MgCoO2 (Pmmm)

The starting structure is that of MgO (Fm-3m), with 1/2 of the Mg replaced by Co in one ordered arrangement.

How was it computed?
Structure relaxed by LDA in the program GPAW. Relaxed separately: the machine-learned potential PET-OMat-S.

Computing times, on virtual CPUs of a shared server
Method | k-points | One run
LDA (GPAW) | 14×9×9 | 5.4 min on 8 CPUs
PET-OMat-S | n/a | under 1 s on 1 CPU
One run is the wall time to compute the 8-atom cell from scratch, at fixed geometry with those k-points, plus any analysis of its bands, orbitals and charges, which differs between methods.

The density of states is a broadened average over interpolated bands, and can be 20% or more from the value at the Fermi level itself. The orbitals' densities at the program's own Fermi level add up to more than the LDA density of states. Two such values in three are over 10% too low, and some by half. LDA often misses the gap of magnetic compounds like this one. Bulk MgCoO2 was computed with one antiparallel order, which can lower its symmetry. At its relaxed geometry under LDA, the parallel order ends about 115 meV per magnetic atom higher, and no other order was tried.

Where are the atoms?
{"space_group": "Pmmm (No. 47)", "abc_angstrom": [2.852, 2.969, 4.156], "angles": [90, 90, 90], "sites": [["O", "1c", 0, 0, 0.5], ["O", "1f", 0.5, 0.5, 0], ["Mg", "1h", 0.5, 0.5, 0.5], ["Co", "1a", 0, 0, 0]]}

What does the calculation predict?
Property | Method and value
Formation energy (eV/atom) | LDA gives −1.894
Volume per atom (Å³) | LDA gives 8.80, PET-OMat-S gives 9.76
Bulk modulus (GPa) | PET-OMat-S gives 154
Density of states within 0.4 eV of E_F (states/eV per atom) | LDA gives 0.75

It has no band gap in LDA, and the states at the Fermi level are mainly Co d.

What has been measured?
A sample of this composition has been made, with a cell that fits Fm-3m (Chen et al., 2015).

What is known of its stability?
At 0 K, PET-OMat-S finds no imaginary vibration in a supercell of 64 atoms.